Relaxed structures: Ge

Films of Ge with (100) faces were cut to different thicknesses. Hydrogen caps every broken bond. The in-plane lattice was held at the bulk's, and all atoms relaxed.

The (100) surface of Ge (P43212), 5.9 Å film, hydrogen-capped, relaxed in r2SCAN (VASP):
20
Lattice="5.9485 0 0 0 7.103 0 0 0 20.9815" pbc="T T F"
H 3.76 4.931 6.549
H 0.621 4.548 7.016
H 5.294 1.163 7.707
Ge 3.48 5.393 7.99
H 2.311 1.459 8.064
Ge 1.046 5.377 8.256
Ge 5.207 7.027 8.609
Ge 2.252 1.905 9.537
Ge 3.993 3.693 9.701
Ge 0.519 3.611 9.929
Ge 5.43 0.06 11.052
Ge 1.955 0.142 11.281
Ge 3.697 5.457 11.444
Ge 0.742 3.476 12.372
Ge 4.902 1.826 12.726
H 3.638 5.01 12.917
Ge 2.469 1.842 12.992
H 0.654 4.715 13.274
H 5.327 0.996 13.966
H 2.189 1.379 14.432

The (100) surface of Ge (P43212), 5.9 Å film, hydrogen-capped, relaxed in PBEsol (GPAW):
20
Lattice="5.9289 0 0 0 7.0006 0 0 0 20.9815" pbc="T T F"
H 3.774 4.878 6.524
H 0.586 4.505 6.985
H 5.251 1.256 7.748
H 2.292 1.333 8.037
Ge 3.474 5.326 7.994
Ge 1.038 5.337 8.248
Ge 5.172 6.979 8.645
Ge 2.245 1.802 9.531
Ge 3.987 3.582 9.676
Ge 0.532 3.546 9.897
Ge 5.397 0.046 11.085
Ge 1.942 0.082 11.306
Ge 3.684 5.302 11.45
Ge 0.757 3.479 12.337
Ge 4.891 1.836 12.733
H 3.637 4.833 12.945
Ge 2.455 1.825 12.987
H 0.678 4.756 13.234
H 5.343 1.005 13.996
H 2.155 1.378 14.457

The (100) surface of Ge (P43212), 8.9 Å film, hydrogen-capped, relaxed in r2SCAN (VASP):
26
Lattice="5.9485 0 0 0 7.103 0 0 0 23.9463" pbc="T T F"
H 3.752 4.781 6.579
H 0.618 4.431 6.995
H 5.278 1.074 7.643
Ge 3.459 5.302 8
H 2.289 1.425 8.079
Ge 1.024 5.28 8.228
Ge 5.195 6.941 8.548
Ge 2.241 1.852 9.562
Ge 3.978 3.622 9.737
Ge 0.496 3.555 9.945
Ge 5.426 7.093 10.983
Ge 1.954 0.039 11.258
Ge 3.727 5.35 11.536
Ge 0.752 3.529 12.411
Ge 4.928 1.736 12.688
Ge 2.451 1.786 12.964
Ge 3.47 5.324 14.001
Ge 1.004 5.257 14.209
Ge 5.215 7.027 14.385
Ge 2.221 1.938 15.398
Ge 3.998 3.598 15.718
H 5.264 0.35 15.867
Ge 0.484 3.577 15.947
H 2.304 0.701 16.303
H 3.592 4.448 16.951
H 0.777 4.098 17.367

The (100) surface of Ge (P43212), 8.9 Å film, hydrogen-capped, relaxed in PBEsol (GPAW):
26
Lattice="5.9289 0 0 0 7.0006 0 0 0 23.9463" pbc="T T F"
H 3.768 4.726 6.557
H 0.587 4.383 6.984
H 5.238 1.174 7.667
H 2.266 1.33 8.047
Ge 3.459 5.239 8.005
Ge 1.021 5.25 8.23
Ge 5.163 6.906 8.575
Ge 2.237 1.756 9.56
Ge 3.983 3.517 9.716
Ge 0.521 3.506 9.933
Ge 5.39 6.998 11.01
Ge 1.939 6.963 11.269
Ge 3.733 5.201 11.548
Ge 0.768 3.55 12.398
Ge 4.903 1.788 12.678
Ge 2.425 1.753 12.937
Ge 3.486 5.245 14.013
Ge 1.018 5.234 14.23
Ge 5.202 6.995 14.387
Ge 2.198 1.845 15.371
Ge 3.986 3.5 15.717
H 5.231 0.42 15.899
Ge 0.495 3.512 15.941
H 2.274 0.576 16.279
H 3.552 4.368 16.962
H 0.803 4.024 17.39

The (100) surface of Ge (P43212), 11.9 Å film, hydrogen-capped, relaxed in r2SCAN (VASP):
32
Lattice="5.9485 0 0 0 7.103 0 0 0 26.9111" pbc="T T F"
H 3.77 4.856 6.555
H 0.64 4.481 7.008
H 5.306 1.13 7.641
Ge 3.486 5.362 7.983
H 2.3 1.483 8.063
Ge 1.053 5.337 8.234
Ge 5.221 6.998 8.55
Ge 2.265 1.908 9.547
Ge 4.011 3.67 9.708
Ge 0.525 3.609 9.953
Ge 5.452 0.041 10.991
Ge 1.98 0.093 11.238
Ge 3.744 5.403 11.497
Ge 0.762 3.563 12.429
Ge 4.945 1.783 12.709
Ge 2.475 1.821 12.962
Ge 3.473 5.372 13.949
Ge 1.003 5.335 14.202
Ge 5.187 0.012 14.482
Ge 2.205 1.852 15.414
Ge 3.969 3.644 15.673
Ge 0.497 3.592 15.921
Ge 5.423 0.057 16.958
Ge 1.938 0.118 17.203
Ge 3.683 5.459 17.364
Ge 0.728 3.447 18.361
Ge 4.896 1.785 18.677
H 3.649 5.035 18.848
Ge 2.462 1.81 18.928
H 0.643 4.682 19.27
H 5.309 0.93 19.904
H 2.178 1.304 20.356

The (100) surface of Ge (P43212), 11.9 Å film, hydrogen-capped, relaxed in PBEsol (GPAW):
32
Lattice="5.9289 0 0 0 7.0006 0 0 0 26.9111" pbc="T T F"
H 3.775 4.801 6.537
H 0.6 4.429 6.999
H 5.259 1.223 7.673
H 2.271 1.372 8.038
Ge 3.475 5.296 7.995
Ge 1.038 5.3 8.242
Ge 5.178 6.958 8.587
Ge 2.256 1.803 9.549
Ge 4.009 3.555 9.685
Ge 0.543 3.548 9.943
Ge 5.41 0.043 11.028
Ge 1.962 0.009 11.259
Ge 3.747 5.244 11.511
Ge 0.774 3.589 12.418
Ge 4.912 1.839 12.703
Ge 2.438 1.786 12.945
Ge 3.491 5.286 13.966
Ge 1.017 5.339 14.208
Ge 5.155 0.088 14.493
Ge 2.182 1.744 15.4
Ge 3.967 3.509 15.652
Ge 0.519 3.543 15.884
Ge 5.386 0.048 16.968
Ge 1.92 0.055 17.226
Ge 3.673 5.303 17.362
Ge 0.751 3.458 18.324
Ge 4.891 1.8 18.669
Ge 2.454 1.796 18.916
H 3.658 4.872 18.873
H 0.67 4.723 19.238
H 5.329 0.929 19.912
H 2.154 1.301 20.374

The (100) surface of Ge (P43212), 14.8 Å film, hydrogen-capped, relaxed in r2SCAN (VASP):
38
Lattice="5.9485 0 0 0 7.103 0 0 0 29.8759" pbc="T T F"
H 3.752 4.802 6.559
H 0.619 4.432 6.995
H 5.285 1.077 7.641
Ge 3.462 5.311 7.984
H 2.286 1.422 8.065
Ge 1.027 5.283 8.225
Ge 5.198 6.946 8.551
Ge 2.247 1.853 9.547
Ge 3.988 3.618 9.709
Ge 0.503 3.553 9.94
Ge 5.439 7.089 10.992
Ge 1.968 0.041 11.244
Ge 3.732 5.348 11.505
Ge 0.752 3.517 12.416
Ge 4.931 1.744 12.695
Ge 2.462 1.776 12.963
Ge 3.46 5.324 13.963
Ge 0.989 5.286 14.186
Ge 5.18 7.065 14.452
Ge 2.206 1.814 15.424
Ge 3.964 3.593 15.69
Ge 0.486 3.555 15.913
Ge 5.437 -0.001 16.913
Ge 1.956 0.032 17.181
Ge 3.726 5.362 17.46
Ge 0.758 3.531 18.371
Ge 4.942 1.735 18.632
Ge 2.465 1.789 18.884
Ge 3.477 5.326 19.936
Ge 1.013 5.26 20.167
Ge 5.221 7.026 20.329
Ge 2.224 1.933 21.325
Ge 4.002 3.595 21.651
H 5.26 0.354 21.811
Ge 0.487 3.568 21.891
H 2.311 0.699 22.235
H 3.593 4.447 22.881
H 0.777 4.077 23.317

The (100) surface of Ge (P43212), 14.8 Å film, hydrogen-capped, relaxed in PBEsol (GPAW):
38
Lattice="5.9289 0 0 0 7.0006 0 0 0 29.8759" pbc="T T F"
H 3.77 4.744 6.538
H 0.591 4.382 6.987
H 5.248 1.173 7.671
H 2.263 1.317 8.042
Ge 3.466 5.245 7.992
Ge 1.028 5.25 8.232
Ge 5.17 6.906 8.583
Ge 2.246 1.753 9.552
Ge 3.996 3.509 9.689
Ge 0.531 3.499 9.931
Ge 5.4 6.991 11.025
Ge 1.951 6.963 11.268
Ge 3.737 5.193 11.524
Ge 0.764 3.547 12.407
Ge 4.894 1.804 12.68
Ge 2.425 1.748 12.951
Ge 3.472 5.242 13.987
Ge 0.997 5.294 14.199
Ge 5.142 0.047 14.461
Ge 2.178 1.703 15.415
Ge 3.962 3.457 15.677
Ge 0.508 3.509 15.889
Ge 5.389 0.002 16.925
Ge 1.93 6.947 17.196
Ge 3.729 5.203 17.469
Ge 0.772 3.558 18.352
Ge 4.916 1.787 18.607
Ge 2.436 1.76 18.851
Ge 3.495 5.252 19.945
Ge 1.032 5.242 20.187
Ge 5.211 6.998 20.324
Ge 2.205 1.844 21.293
Ge 3.993 3.501 21.644
H 5.227 0.434 21.834
Ge 0.501 3.506 21.884
H 2.284 0.577 22.205
H 3.556 4.369 22.889
H 0.806 4.007 23.338
